Relaxed structures: KSmS2

In KSmS2, every K atom was replaced by Li or Ag. Each began in the structure of KSmS2, and the atoms and the lattice relaxed within its symmetry.

KSmS2 (R-3m), spin-polarized, relaxed in r2SCAN (our DFT code):
{"group": "R-3m", "cell": {"a": 4.181, "c": 21.689}, "sites": [["K", "3a", 0, 0, 0], ["S", "6c", 0, 0, 0.2345], ["Sm", "3b", 0, 0, 0.5]]}

KSmS2 (R-3m), spin-polarized, relaxed in SCAN+rVV10 (VASP):
{"group": "R-3m", "cell": {"a": 4.148, "c": 21.48}, "sites": [["K", "3a", 0, 0, 0], ["S", "6c", 0, 0, 0.2349], ["Sm", "3b", 0, 0, 0.5]]}

LiSmS2 (R-3m), spin-polarized, relaxed in PBEsol (our DFT code):
{"group": "R-3m", "cell": {"a": 3.963, "c": 17.964}, "sites": [["Li", "3a", 0, 0, 0], ["S", "6c", 0, 0, 0.2517], ["Sm", "3b", 0, 0, 0.5]]}

LiSmS2 (R-3m), spin-polarized, relaxed in r2SCAN (our DFT code):
{"group": "R-3m", "cell": {"a": 4.04, "c": 18.252}, "sites": [["Li", "3a", 0, 0, 0], ["S", "6c", 0, 0, 0.2507], ["Sm", "3b", 0, 0, 0.5]]}

AgSmS2 (R-3m), spin-polarized, unstable to distortion according to a learned potential, relaxed in PBEsol (our DFT code):
{"group": "R-3m", "cell": {"a": 4.085, "c": 17.04}, "sites": [["Ag", "3a", 0, 0, 0], ["S", "6c", 0, 0, 0.252], ["Sm", "3b", 0, 0, 0.5]]}

AgSmS2 (R-3m), spin-polarized, unstable to distortion according to a learned potential, relaxed in SCAN+rVV10 (VASP):
{"group": "R-3m", "cell": {"a": 4.12, "c": 17.438}, "sites": [["Ag", "3a", 0, 0, 0], ["S", "6c", 0, 0, 0.2503], ["Sm", "3b", 0, 0, 0.5]]}
